Relaxed structures: ZrPtSe2Te2

One point defect at a time was put into ZrPtSe2Te2: Zr vacancy (next to 6 Se); Te vacancy (site 4 of 4); Zr-on-Pt antisite (next to 3 Se and 3 Te). The perfect cell has 36 atoms. Its lattice was held, and the atoms relaxed.

ZrPtSe2Te2 (P3m1), relaxed in r2SCAN+rVV10:
{"group": "P3m1", "cell": {"a": 3.899, "c": 23.55}, "sites": [["Pt", "1a", 0, 0, 0.0133], ["Pt", "1a", 0, 0, 0.2318], ["Se", "1b", "1/3", "2/3", 0.5639], ["Se", "1b", "1/3", "2/3", 0.8221], ["Se", "1c", "2/3", "1/3", 0.1785], ["Se", "1c", "2/3", "1/3", 0.6926], ["Te", "1b", "1/3", "2/3", 0.0731], ["Te", "1b", "1/3", "2/3", 0.2911], ["Te", "1c", "2/3", "1/3", 0.4229], ["Te", "1c", "2/3", "1/3", 0.952], ["Zr", "1a", 0, 0, 0.5016], ["Zr", "1a", 0, 0, 0.757]]}

ZrPtSe2Te2 (P3m1), relaxed in rVV10:
{"group": "P3m1", "cell": {"a": 3.961, "c": 23.583}, "sites": [["Pt", "1a", 0, 0, 0.7657], ["Pt", "1a", 0, 0, 0.9895], ["Se", "1b", "1/3", "2/3", 0.3086], ["Se", "1b", "1/3", "2/3", 0.8207], ["Se", "1c", "2/3", "1/3", 0.1779], ["Se", "1c", "2/3", "1/3", 0.4345], ["Te", "1b", "1/3", "2/3", 0.0522], ["Te", "1b", "1/3", "2/3", 0.5767], ["Te", "1c", "2/3", "1/3", 0.7052], ["Te", "1c", "2/3", "1/3", 0.928], ["Zr", "1a", 0, 0, 0.2438], ["Zr", "1a", 0, 0, 0.4971]]}

A neutral Zr vacancy (next to 6 Se) in ZrPtSe2Te2 (P3m1), 36-atom cell, relaxed in r2SCAN+rVV10:
{"group": "P31m", "cell": {"a": 6.754, "c": 23.55}, "sites": [["Pt", "1a", 0, 0, 0.2224], ["Pt", "1a", 0, 0, 0.9959], ["Pt", "2b", "1/3", "2/3", 0.2224], ["Pt", "2b", "1/3", "2/3", 0.9944], ["Se", "3c", 0, 0.3262, 0.7134], ["Se", "3c", 0, 0.3335, 0.1685], ["Se", "3c", 0, 0.6335, 0.8419], ["Se", "3c", 0, 0.6661, 0.5766], ["Te", "3c", 0, 0.333, 0.4352], ["Te", "3c", 0, 0.3372, 0.9319], ["Te", "3c", 0, 0.6659, 0.0553], ["Te", "3c", 0, 0.6671, 0.282], ["Zr", "1a", 0, 0, 0.5153], ["Zr", "2b", "1/3", "2/3", 0.515], ["Zr", "2b", "1/3", "2/3", 0.7659]]}

A neutral Zr vacancy (next to 6 Se) in ZrPtSe2Te2 (P3m1), 36-atom cell, relaxed in rVV10:
{"group": "P31m", "cell": {"a": 6.861, "c": 23.583}, "sites": [["Pt", "1a", 0, 0, 0.003], ["Pt", "1a", 0, 0, 0.7721], ["Pt", "2b", "1/3", "2/3", 0.0039], ["Pt", "2b", "1/3", "2/3", 0.772], ["Se", "3c", 0, 0.3274, 0.2922], ["Se", "3c", 0, 0.3337, 0.8277], ["Se", "3c", 0, 0.6383, 0.163], ["Se", "3c", 0, 0.6658, 0.4253], ["Te", "3c", 0, 0.3327, 0.5681], ["Te", "3c", 0, 0.3369, 0.0685], ["Te", "3c", 0, 0.666, 0.9412], ["Te", "3c", 0, 0.6671, 0.711], ["Zr", "1a", 0, 0, 0.4868], ["Zr", "2b", "1/3", "2/3", 0.2383], ["Zr", "2b", "1/3", "2/3", 0.4876]]}

A neutral Te vacancy (site 4 of 4) in ZrPtSe2Te2 (P3m1), 36-atom cell, relaxed in r2SCAN+rVV10:
{"group": "P31m", "cell": {"a": 6.754, "c": 23.55}, "sites": [["Pt", "3c", 0, 0.331, 0.0093], ["Pt", "3c", 0, 0.3349, 0.2316], ["Se", "1a", 0, 0, 0.5648], ["Se", "1a", 0, 0, 0.8251], ["Se", "2b", "1/3", "2/3", 0.5649], ["Se", "2b", "1/3", "2/3", 0.8241], ["Se", "3c", 0, 0.667, 0.6948], ["Se", "3c", 0, 0.6678, 0.1774], ["Te", "1a", 0, 0, 0.2895], ["Te", "2b", "1/3", "2/3", 0.0695], ["Te", "2b", "1/3", "2/3", 0.2906], ["Te", "3c", 0, 0.6666, 0.4238], ["Te", "3c", 0, 0.6722, 0.9519], ["Zr", "3c", 0, 0.3333, 0.5025], ["Zr", "3c", 0, 0.3344, 0.7589]]}

A neutral Te vacancy (site 4 of 4) in ZrPtSe2Te2 (P3m1), 36-atom cell, relaxed in rVV10:
{"group": "P31m", "cell": {"a": 6.861, "c": 23.583}, "sites": [["Pt", "3c", 0, 0.3302, 0.992], ["Pt", "3c", 0, 0.3351, 0.7669], ["Se", "1a", 0, 0, 0.1751], ["Se", "1a", 0, 0, 0.434], ["Se", "2b", "1/3", "2/3", 0.1761], ["Se", "2b", "1/3", "2/3", 0.4339], ["Se", "3c", 0, 0.6674, 0.8226], ["Se", "3c", 0, 0.6675, 0.3068], ["Te", "1a", 0, 0, 0.7075], ["Te", "2b", "1/3", "2/3", 0.7063], ["Te", "2b", "1/3", "2/3", 0.9301], ["Te", "3c", 0, 0.6666, 0.5763], ["Te", "3c", 0, 0.6729, 0.0509], ["Zr", "3c", 0, 0.3334, 0.4967], ["Zr", "3c", 0, 0.3352, 0.2422]]}

A neutral Zr-on-Pt antisite (next to 3 Se and 3 Te) in ZrPtSe2Te2 (P3m1), 36-atom cell, relaxed in r2SCAN+rVV10:
{"group": "P31m", "cell": {"a": 6.754, "c": 23.55}, "sites": [["Pt", "1a", 0, 0, 0.0024], ["Pt", "2b", "1/3", "2/3", 0.0042], ["Pt", "2b", "1/3", "2/3", 0.2382], ["Se", "3c", 0, 0.3333, 0.6924], ["Se", "3c", 0, 0.3579, 0.1779], ["Se", "3c", 0, 0.6643, 0.5699], ["Se", "3c", 0, 0.6667, 0.8213], ["Te", "3c", 0, 0.3295, 0.4297], ["Te", "3c", 0, 0.3351, 0.9431], ["Te", "3c", 0, 0.6585, 0.3014], ["Te", "3c", 0, 0.6701, 0.0634], ["Zr", "1a", 0, 0, 0.2225], ["Zr", "1a", 0, 0, 0.5095], ["Zr", "1a", 0, 0, 0.7564], ["Zr", "2b", "1/3", "2/3", 0.5072], ["Zr", "2b", "1/3", "2/3", 0.7562]]}

A neutral Zr-on-Pt antisite (next to 3 Se and 3 Te) in ZrPtSe2Te2 (P3m1), 36-atom cell, relaxed in rVV10:
{"group": "P31m", "cell": {"a": 6.861, "c": 23.583}, "sites": [["Pt", "1a", 0, 0, 0.998], ["Pt", "2b", "1/3", "2/3", 0.7606], ["Pt", "2b", "1/3", "2/3", 0.9965], ["Se", "3c", 0, 0.3332, 0.3086], ["Se", "3c", 0, 0.3551, 0.8226], ["Se", "3c", 0, 0.6643, 0.4295], ["Se", "3c", 0, 0.6666, 0.1784], ["Te", "3c", 0, 0.3294, 0.5708], ["Te", "3c", 0, 0.3345, 0.0589], ["Te", "3c", 0, 0.662, 0.6965], ["Te", "3c", 0, 0.6697, 0.9356], ["Zr", "1a", 0, 0, 0.2441], ["Zr", "1a", 0, 0, 0.4901], ["Zr", "1a", 0, 0, 0.7769], ["Zr", "2b", "1/3", "2/3", 0.2444], ["Zr", "2b", "1/3", "2/3", 0.4925]]}
